Relaxed structures: YScCSe

In YScCSe, every Se atom was replaced by S or Te. Each began in the structure of YScCSe, and the atoms and the lattice relaxed within its symmetry.

YScCSe (P63mc), relaxed in mBEEF (VASP):
{"group": "P6_3mc", "cell": {"a": 3.651, "c": 12.788}, "sites": [["C", "2a", 0, 0, 0.397], ["Sc", "2b", "1/3", "2/3", 0.3001], ["Se", "2b", "1/3", "2/3", 0.6598], ["Y", "2b", "1/3", "2/3", 0.999]]}

YScCS (P63mc), relaxed in LDA (GPAW):
{"group": "P6_3mc", "cell": {"a": 3.508, "c": 12.177}, "sites": [["C", "2a", 0, 0, 0.3949], ["S", "2b", "1/3", "2/3", 0.6596], ["Sc", "2b", "1/3", "2/3", 0.2967], ["Y", "2b", "1/3", "2/3", 0.0047]]}

YScCS (P63mc), relaxed in mBEEF (VASP):
{"group": "P6_3mc", "cell": {"a": 3.592, "c": 12.43}, "sites": [["C", "2a", 0, 0, 0.3964], ["S", "2b", "1/3", "2/3", 0.6596], ["Sc", "2b", "1/3", "2/3", 0.2969], ["Y", "2b", "1/3", "2/3", 0.003]]}

YScCTe (P63mc), relaxed in mBEEF (VASP):
{"group": "P6_3mc", "cell": {"a": 3.728, "c": 13.542}, "sites": [["C", "2a", 0, 0, 0.3966], ["Sc", "2b", "1/3", "2/3", 0.3082], ["Te", "2b", "1/3", "2/3", 0.659], ["Y", "2b", "1/3", "2/3", 0.9921]]}

YScCTe (P63mc), held on the lattice of YScCSe, relaxed in PBEsol (our DFT code):
{"group": "P6_3mc", "cell": {"a": 3.597, "c": 12.669}, "sites": [["C", "2a", 0, 0, 0.3945], ["Sc", "2b", "1/3", "2/3", 0.3077], ["Te", "2b", "1/3", "2/3", 0.6593], ["Y", "2b", "1/3", "2/3", 0.9944]]}

YScCTe (P63mc), held on the lattice of YScCSe, relaxed in LDA (GPAW):
{"group": "P6_3mc", "cell": {"a": 3.56, "c": 12.543}, "sites": [["C", "2a", 0, 0, 0.3943], ["Sc", "2b", "1/3", "2/3", 0.3076], ["Te", "2b", "1/3", "2/3", 0.6595], ["Y", "2b", "1/3", "2/3", 0.9945]]}

YScCTe (P63mc), held on the lattice of YScCSe, relaxed in mBEEF (VASP):
{"group": "P6_3mc", "cell": {"a": 3.652, "c": 12.788}, "sites": [["C", "2a", 0, 0, 0.3962], ["Sc", "2b", "1/3", "2/3", 0.3066], ["Te", "2b", "1/3", "2/3", 0.6593], ["Y", "2b", "1/3", "2/3", 0.9938]]}
